Computed properties of BaAuSbSe3 (P21/m)

The starting structure is a calculated one from the Alexandria database (agm005033809).

We optimised the atoms and lattice with plane-wave r2SCAN in our DFT code, keeping the symmetry. For comparison we relaxed it with PBEsol (our DFT code) and the machine-learned potential PET-MAD-S 1.6.

Computing times, on virtual CPUs of a shared AMD EPYC server
Method | k-points | One run
r2SCAN (our DFT code) | 4×8×4 | 1.8 min on 2 CPUs
r2SCAN (VASP) | 4×8×4 | not given
PBEsol (our DFT code) | 4×8×4 | 2.2 min on 1 CPU
OFR2 (VASP) | 4×8×4 | not given
r2SCAN+SOC (our DFT code) | 4×8×4 | 86 s on 6 CPUs
HSE06 (our DFT code) | 4×8×4 | 63 s on 12 CPUs
PET-MAD-S 1.6 | n/a | under 1 s on 1 CPU
One run is the wall time to compute the 12-atom cell from scratch, at fixed geometry with those k-points, plus any analysis of its bands, orbitals and charges, which differs between methods.

The density of states is a broadened average over interpolated bands, and can be 20% or more from the value at the Fermi level itself.

Monoclinic, P21/m (No. 11), with a = 8.549 Å, b = 4.104 Å, c = 10.151 Å, β = 109.5°
Se 2e (0.172, 3/4, 0.0952), 2e (0.343, 1/4, 0.8680), 2e (0.217, 3/4, 0.5073)
Sb 2e (0.404, 1/4, 0.1382)
Ba 2e (0.983, 1/4, 0.2558)
Au 2e (0.397, 1/4, 0.5017)

Property | Method and value
Formation energy (eV/atom) | r2SCAN gives −0.898, PBEsol gives −0.779, PET-MAD-S 1.6 gives −0.915
Volume per atom (Å³) | r2SCAN gives 27.97, PBEsol gives 26.50, PET-MAD-S 1.6 gives 28.12
Bulk modulus (GPa) | PBEsol gives 44, PET-MAD-S 1.6 gives 36
Density of states within 0.4 eV of E_F (states/eV per atom) | r2SCAN gives 0.10, PBEsol gives 0.11
Shear modulus (GPa) | PBEsol gives 17, PET-MAD-S 1.6 gives 18
Debye temperature from elasticity (K) | PBEsol gives 171, PET-MAD-S 1.6 gives 176
Highest phonon at Γ (cm⁻¹) | PBEsol gives 197, PET-MAD-S 1.6 gives 206

It has no band gap in r2SCAN, and the states at the Fermi level are mainly Se p and Au d. It has none in HSE06 either.

At 0 K, PBEsol finds no imaginary vibration at the zone centre.